LiMg3La2Pd4 (C222)

This crystal was derived from Mg2LaPd2 (I4/mmm) by replacing 25% of the Mg by Li in an ordered pattern.

Method
The geometry is from r2SCAN (500 eV cutoff) under symmetry constraints. Values from PBEsol and the machine-learned potential PET-MAD-S 1.6 follow a separate relaxation.

Computing times, on virtual CPUs of a shared AMD EPYC server
Method | k-points | One run
r2SCAN | 6×5×6 | 75 s on 1 CPU
PBEsol | 6×5×6 | 61 s on 1 CPU
r2SCAN+SOC | 6×5×6 | 3 min on 2 CPUs
PET-MAD-S 1.6 | n/a | under 1 s on 1 CPU
One run is the wall time to compute the 10-atom cell from scratch, at fixed geometry with those k-points, plus any analysis of its bands, orbitals and charges, which differs between methods.

The density of states is a broadened average over interpolated bands, and can be 20% or more from the value at the Fermi level itself.

Structure
The crystal is orthorhombic (C222). Its primitive cell in POSCAR format:
LiMg3La2Pd4
1.0
4.0953 4.0953 0
4.0916 -4.0916 0
-2.0476 -2.0476 -6.269
Li Mg Pd La
1 3 4 2
Direct
0 0.75 0.5
0.5 0.25 0.5
0.5 0.75 0.5
0 0.25 0.5
0.1099 0.4993 0.2168
0.6069 0.0007 0.2168
0.3931 0.0007 0.7832
0.8901 0.4993 0.7832
0 0.0022 0
0.5 0.4978 0

Stability
At 0 K, r2SCAN finds no imaginary vibration at the zone centre. Its r2SCAN energy of mixing from Mg2LaPd2 and Li2LaPd2 in the I4/mmm structure is −4 meV/atom.

Properties
Property | Method and value
Formation energy (eV/atom) | r2SCAN gives −0.644, PBEsol gives −0.591, PET-MAD-S 1.6 gives −0.660
Volume per atom (Å³) | r2SCAN gives 21.01, PBEsol gives 20.43, PET-MAD-S 1.6 gives 20.93
Bulk modulus (GPa) | PBEsol gives 70, PET-MAD-S 1.6 gives 69
Density of states within 0.4 eV of E_F (states/eV per atom) | r2SCAN gives 0.47, PBEsol gives 0.49
Shear modulus (GPa) | PBEsol gives 19, PET-MAD-S 1.6 gives 21
Debye temperature from elasticity (K) | PBEsol gives 211, PET-MAD-S 1.6 gives 223

It has no band gap in r2SCAN.